Relaxed structures: LiNO3

In LiNO3, every Li atom was replaced by Na or Ag. Each began in the structure of LiNO3, and the atoms and the lattice relaxed within its symmetry.

AgNO3 (R-3c), relaxed in PBE (VASP):
{"group": "R-3c", "cell": {"a": 5.213, "c": 17.706}, "sites": [["Ag", "6b", 0, 0, 0], ["N", "6a", 0, 0, 0.25], ["O", "18e", 0, 0.2443, 0.25]]}
